Relaxed structures: InGaSeTe

In InGaSeTe, every In atom was replaced by Ag, Au or Tl. Each began in the structure of InGaSeTe, and the atoms and the lattice relaxed within its symmetry.

InGaSeTe (R3m), relaxed in RPBE+D3 (GPAW):
{"group": "R3m", "cell": {"a": 4.106, "c": 25.225}, "sites": [["Ga", "3a", 0, 0, 0.8873], ["In", "3a", 0, 0, 0.9912], ["Se", "3a", 0, 0, 0.1791], ["Te", "3a", 0, 0, 0.3847]]}

InGaSeTe (R3m), relaxed in optB88-vdW (SIESTA):
{"group": "R3m", "cell": {"a": 4.135, "c": 25.183}, "sites": [["Ga", "3a", 0, 0, 0.1135], ["In", "3a", 0, 0, 0.0079], ["Se", "3a", 0, 0, 0.8228], ["Te", "3a", 0, 0, 0.6135]]}

AgGaSeTe (R3m), unstable to distortion according to a learned potential, relaxed in r2SCAN+D3(BJ) (VASP) (doubtful):
{"group": "R3m", "cell": {"a": 3.719, "c": 25.377}, "sites": [["Ag", "3a", 0, 0, 0.0122], ["Ga", "3a", 0, 0, 0.1109], ["Se", "3a", 0, 0, 0.8253], ["Te", "3a", 0, 0, 0.6092]]}

AgGaSeTe (R3m), unstable to distortion according to a learned potential, relaxed in PBE+D3(BJ) (VASP):
{"group": "R3m", "cell": {"a": 3.673, "c": 25.179}, "sites": [["Ag", "3a", 0, 0, 0.0119], ["Ga", "3a", 0, 0, 0.1114], ["Se", "3a", 0, 0, 0.8294], ["Te", "3a", 0, 0, 0.605]]}

AgGaSeTe (R3m), unstable to distortion according to a learned potential, relaxed in optB88-vdW (SIESTA):
{"group": "R3m", "cell": {"a": 3.763, "c": 25.675}, "sites": [["Ag", "3a", 0, 0, 0.9874], ["Ga", "3a", 0, 0, 0.889], ["Se", "3a", 0, 0, 0.172], ["Te", "3a", 0, 0, 0.3939]]}

AuGaSeTe (R3m), unstable to distortion according to a learned potential, relaxed in r2SCAN+D3(BJ) (VASP):
{"group": "R3m", "cell": {"a": 3.78, "c": 24.558}, "sites": [["Au", "3a", 0, 0, 0.0106], ["Ga", "3a", 0, 0, 0.1102], ["Se", "3a", 0, 0, 0.825], ["Te", "3a", 0, 0, 0.612]]}

AuGaSeTe (R3m), unstable to distortion according to a learned potential, relaxed in PBE+D3(BJ) (VASP):
{"group": "R3m", "cell": {"a": 3.734, "c": 24.421}, "sites": [["Au", "3a", 0, 0, 0.0104], ["Ga", "3a", 0, 0, 0.1109], ["Se", "3a", 0, 0, 0.8289], ["Te", "3a", 0, 0, 0.6075]]}

AuGaSeTe (R3m), unstable to distortion according to a learned potential, relaxed in optB88-vdW (SIESTA):
{"group": "R3m", "cell": {"a": 3.805, "c": 25.088}, "sites": [["Au", "3a", 0, 0, 0.012], ["Ga", "3a", 0, 0, 0.1104], ["Se", "3a", 0, 0, 0.8277], ["Te", "3a", 0, 0, 0.6077]]}

TlGaSeTe (R3m), relaxed in r2SCAN+D3(BJ) (VASP):
{"group": "R3m", "cell": {"a": 4.063, "c": 25.259}, "sites": [["Ga", "3a", 0, 0, 0.8862], ["Se", "3a", 0, 0, 0.1796], ["Te", "3a", 0, 0, 0.3868], ["Tl", "3a", 0, 0, 0.9897]]}

TlGaSeTe (R3m), relaxed in PBE+D3(BJ) (VASP):
{"group": "R3m", "cell": {"a": 4.091, "c": 24.536}, "sites": [["Ga", "3a", 0, 0, 0.1162], ["Se", "3a", 0, 0, 0.8244], ["Te", "3a", 0, 0, 0.6087], ["Tl", "3a", 0, 0, 0.0084]]}

TlGaSeTe (R3m), relaxed in RPBE+D3 (GPAW):
{"group": "R3m", "cell": {"a": 4.157, "c": 24.9}, "sites": [["Ga", "3a", 0, 0, 0.8849], ["Se", "3a", 0, 0, 0.1785], ["Te", "3a", 0, 0, 0.388], ["Tl", "3a", 0, 0, 0.9909]]}

TlGaSeTe (R3m), relaxed in optB88-vdW (SIESTA):
{"group": "R3m", "cell": {"a": 4.195, "c": 24.951}, "sites": [["Ga", "3a", 0, 0, 0.8837], ["Se", "3a", 0, 0, 0.1759], ["Te", "3a", 0, 0, 0.3907], ["Tl", "3a", 0, 0, 0.992]]}

AgGaSeTe (R3m), held on the lattice of InGaSeTe, relaxed in r2SCAN+D3(BJ) (VASP):
{"group": "R3m", "cell": {"a": 4.036, "c": 25.329}, "sites": [["Ag", "3a", 0, 0, 0.0088], ["Ga", "3a", 0, 0, 0.1092], ["Se", "3a", 0, 0, 0.8181], ["Te", "3a", 0, 0, 0.6216]]}

AgGaSeTe (R3m), held on the lattice of InGaSeTe, relaxed in PBE+D3(BJ) (VASP):
{"group": "R3m", "cell": {"a": 4.049, "c": 24.813}, "sites": [["Ag", "3a", 0, 0, 0.0074], ["Ga", "3a", 0, 0, 0.111], ["Se", "3a", 0, 0, 0.8224], ["Te", "3a", 0, 0, 0.6169]]}

AgGaSeTe (R3m), held on the lattice of InGaSeTe, relaxed in optB88-vdW (SIESTA):
{"group": "R3m", "cell": {"a": 4.136, "c": 25.201}, "sites": [["Ag", "3a", 0, 0, 0.9924], ["Ga", "3a", 0, 0, 0.8895], ["Se", "3a", 0, 0, 0.1776], ["Te", "3a", 0, 0, 0.3828]]}
